Orthorhombic TaRhCoPt from first principles

The starting structure is a calculated one from the Alexandria database (agm005213991).

VASP relaxed the cell in PBEsol, with PBE PAW potentials (Co, Rh_pv, Ta_pv, Pt), a 450 eV cutoff, Gaussian smearing of 0.1 eV. A copy was also relaxed with the machine-learned potential SevenNet-0.

Computing times, on virtual CPUs of a shared Intel Xeon server
Method | k-points | One run
PBEsol (VASP) | 10×9×9 | not given
r2SCAN-L (VASP) | 10×9×9 | not given
r2SCAN (VASP) | 10×9×9 | not given
SevenNet-0 | n/a | under 1 s on 1 CPU
PBEsol+DMFT (w2dynamics) | 12×12×12 | 15 min on 8 CPUs
One run is the wall time to compute the 4-atom cell from scratch, at fixed geometry with those k-points, plus any analysis of its bands, orbitals and charges, which differs between methods. DMFT's k-points and times are for primitive cells, which can have fewer atoms, and one run covers its bands and all the iterations of its loop.

The anisotropy is the energy with the spins across an axis, as a mean over such directions, less that with them along it. Here that axis is the orthorhombic axis of 3.86 Å. It is the spin-orbit part alone, with no dipolar or shape energy, for a perfectly ordered crystal at 0 K, from the magnetic force theorem on a finer k-mesh than the one listed (in the first method, 17×17×17). In tests on 17 metals, PBEsol gave the measured sign for 16, but came within a factor of two for only 10. Bulk TaRhCoPt was computed with parallel spins. At its relaxed geometry under PBEsol, the lower of two antiparallel starts ends within 15 meV per magnetic atom, so the true order is left open. The k-mesh alone can make changes of about 3% in the density of states, so its trend here is hardly resolved.

Property | PBEsol | SevenNet-0
Formation energy (eV/atom) | −0.561 | −0.547
Spin moment per atom (μB) | 0.17 | n/a
Volume per atom (Å³) | 13.79 | 14.42
Magnetocrystalline anisotropy (positive for an easy axis), in meV/atom | −0.020 | n/a

It has no band gap in PBEsol, and the states at the Fermi level are mainly Co d and Rh d. Dynamical mean-field theory (PBEsol+DMFT in w2dynamics; U = 7.3 eV and J = 0.88 eV on Co d; U = 4.5 eV and J = 0.67 eV on Rh d) describes the paramagnet at 600 K. Such results depend on U and J. The paramagnet is a Fermi liquid. It has a mass enhancement of 1.5 and no large unscreened d moment.

At 0 K, PBEsol finds no imaginary vibration at the zone centre.

data_TaRhCoPt
_symmetry_space_group_name_H-M 'Pmmm'
_symmetry_Int_Tables_number 47
_cell_length_a 3.736
_cell_length_b 3.822
_cell_length_c 3.863
_cell_angle_alpha 90
_cell_angle_beta 90
_cell_angle_gamma 90
loop_
_atom_site_label
_atom_site_fract_x
_atom_site_fract_y
_atom_site_fract_z
Co1 0.5 0 0.5
Rh1 0.5 0.5 0
Ta1 0 0 0
Pt1 0 0.5 0.5